Relaxed structures: Ba3OS2

In Ba3OS2, every S atom was replaced by Se or Te. Each began in the structure of Ba3OS2, and the atoms and the lattice relaxed within its symmetry.

Ba3OS2 (P-3m1), relaxed in HSE06 (VASP):
{"group": "P-3m1", "cell": {"a": 4.3, "c": 10.659}, "sites": [["Ba", "1a", 0, 0, 0], ["Ba", "2d", "1/3", "2/3", 0.3613], ["O", "1b", 0, 0, 0.5], ["S", "2d", "1/3", "2/3", 0.8193]]}

Ba3OS2 (P-3m1), relaxed in PBEsol (VASP):
{"group": "P-3m1", "cell": {"a": 4.254, "c": 10.545}, "sites": [["Ba", "1a", 0, 0, 0], ["Ba", "2d", "1/3", "2/3", 0.3623], ["O", "1b", 0, 0, 0.5], ["S", "2d", "1/3", "2/3", 0.8188]]}

Ba3OS2 (P-3m1), relaxed in MS0 (VASP):
{"group": "P-3m1", "cell": {"a": 4.317, "c": 10.686}, "sites": [["Ba", "1a", 0, 0, 0], ["Ba", "2d", "1/3", "2/3", 0.3616], ["O", "1b", 0, 0, 0.5], ["S", "2d", "1/3", "2/3", 0.819]]}

Ba3OSe2 (P-3m1), relaxed in PBEsol (VASP):
{"group": "P-3m1", "cell": {"a": 4.342, "c": 10.843}, "sites": [["Ba", "1a", 0, 0, 0], ["Ba", "2d", "1/3", "2/3", 0.3689], ["O", "1b", 0, 0, 0.5], ["Se", "2d", "1/3", "2/3", 0.8156]]}

Ba3OSe2 (P-3m1), relaxed in r2SCAN (VASP):
{"group": "P-3m1", "cell": {"a": 4.407, "c": 10.956}, "sites": [["Ba", "1a", 0, 0, 0], ["Ba", "2d", "1/3", "2/3", 0.3687], ["O", "1b", 0, 0, 0.5], ["Se", "2d", "1/3", "2/3", 0.8155]]}

Ba3OSe2 (P-3m1), relaxed in MS0 (VASP):
{"group": "P-3m1", "cell": {"a": 4.411, "c": 10.991}, "sites": [["Ba", "1a", 0, 0, 0], ["Ba", "2d", "1/3", "2/3", 0.3678], ["O", "1b", 0, 0, 0.5], ["Se", "2d", "1/3", "2/3", 0.8159]]}

Ba3OTe2 (P-3m1), unstable to distortion according to a learned potential, relaxed in PBEsol (VASP):
{"group": "P-3m1", "cell": {"a": 4.488, "c": 11.44}, "sites": [["Ba", "1a", 0, 0, 0], ["Ba", "2d", "1/3", "2/3", 0.3801], ["O", "1b", 0, 0, 0.5], ["Te", "2d", "1/3", "2/3", 0.8099]]}

Ba3OTe2 (P-3m1), unstable to distortion according to a learned potential, relaxed in r2SCAN (VASP):
{"group": "P-3m1", "cell": {"a": 4.573, "c": 11.554}, "sites": [["Ba", "1a", 0, 0, 0], ["Ba", "2d", "1/3", "2/3", 0.3798], ["O", "1b", 0, 0, 0.5], ["Te", "2d", "1/3", "2/3", 0.8098]]}

Ba3OTe2 (P-3m1), unstable to distortion according to a learned potential, relaxed in MS0 (VASP):
{"group": "P-3m1", "cell": {"a": 4.575, "c": 11.604}, "sites": [["Ba", "1a", 0, 0, 0], ["Ba", "2d", "1/3", "2/3", 0.3785], ["O", "1b", 0, 0, 0.5], ["Te", "2d", "1/3", "2/3", 0.8106]]}

Ba3OSe2 (P-3m1), held on the lattice of Ba3OS2, relaxed in HSE06 (VASP):
{"group": "P-3m1", "cell": {"a": 4.3, "c": 10.657}, "sites": [["Ba", "1a", 0, 0, 0], ["Ba", "2d", "1/3", "2/3", 0.3705], ["O", "1b", 0, 0, 0.5], ["Se", "2d", "1/3", "2/3", 0.8147]]}

Ba3OSe2 (P-3m1), held on the lattice of Ba3OS2, relaxed in PBEsol (VASP):
{"group": "P-3m1", "cell": {"a": 4.254, "c": 10.545}, "sites": [["Ba", "1a", 0, 0, 0], ["Ba", "2d", "1/3", "2/3", 0.3719], ["O", "1b", 0, 0, 0.5], ["Se", "2d", "1/3", "2/3", 0.8141]]}

Ba3OSe2 (P-3m1), held on the lattice of Ba3OS2, relaxed in r2SCAN (VASP):
{"group": "P-3m1", "cell": {"a": 4.313, "c": 10.665}, "sites": [["Ba", "1a", 0, 0, 0], ["Ba", "2d", "1/3", "2/3", 0.3716], ["O", "1b", 0, 0, 0.5], ["Se", "2d", "1/3", "2/3", 0.8141]]}

Ba3OSe2 (P-3m1), held on the lattice of Ba3OS2, relaxed in MS0 (VASP):
{"group": "P-3m1", "cell": {"a": 4.317, "c": 10.687}, "sites": [["Ba", "1a", 0, 0, 0], ["Ba", "2d", "1/3", "2/3", 0.3708], ["O", "1b", 0, 0, 0.5], ["Se", "2d", "1/3", "2/3", 0.8145]]}
